Hexagonal BaCuBi from first principles

The starting structure is a calculated one from the Alexandria database (agm002208298).

Method
Structure relaxed by r2SCAN in our DFT code. Also run on that structure: v2-sregTM (VASP). Relaxed separately: PBEsol (our DFT code) and the machine-learned potential PET-MAD-S 1.6.

Computing times, on virtual CPUs of a shared AMD EPYC server
Method | k-points | One run
r2SCAN (our DFT code) | 9×9×7 | 33 s on 1 CPU
r2SCAN (VASP) | 9×9×7 | not given
PBEsol (our DFT code) | 9×9×7 | 21 s on 1 CPU
v2-sregTM (VASP) | 9×9×7 | not given
r2SCAN+SOC (our DFT code) | 9×9×7 | 58 s on 1 CPU
HISS (our DFT code) | 9×9×7 | 57 s on 4 CPUs
HSE06 (our DFT code) | 9×9×7 | 54 s on 4 CPUs
PET-MAD-S 1.6 | n/a | under 1 s on 1 CPU
One run is the wall time to compute the 3-atom cell from scratch, at fixed geometry with those k-points, plus any analysis of its bands, orbitals and charges, which differs between methods.

The Fermi velocity is from interpolated bands, which at times puts it 10 to 20% too low. v2-sregTM is a simplified and regularised form of Tao and Mo's meta-GGA. The density of states is a broadened average over interpolated bands, and can be 20% or more from the value at the Fermi level itself.

Structure
The crystal is hexagonal (P-6m2). Its primitive cell in extended XYZ format, in Å:
3
Lattice="4.6808 0 0 -2.3404 4.0537 0 0 0 4.8911" pbc="T T T"
Cu 0 2.702 2.446
Ba 0 0 0
Bi 2.34 1.351 2.446

Properties
Property | r2SCAN | PBEsol | PET-MAD-S 1.6 | v2-sregTM
Formation energy (eV/atom) | −0.661 | −0.543 | −0.695 | n/a
Volume per atom (Å³) | 30.94 | 29.70 | 30.80 | n/a
Bulk modulus (GPa) | n/a | 44 | 46 | n/a
Density of states at E_F (states/eV per atom) | 0.20 | 0.32 | n/a | 0.30
Shear modulus (GPa) | n/a | 26 | 28 | n/a
Debye temperature from elasticity (K) | n/a | 197 | 205 | n/a
Highest phonon at Γ (cm⁻¹) | n/a | 158 | 151 | n/a
Mean Fermi velocity (10⁵ m/s) | 2.0 | 2.1 | n/a | 2.2

It has no band gap in r2SCAN.

Stability
At 0 K, PBEsol finds no imaginary vibration at the zone centre.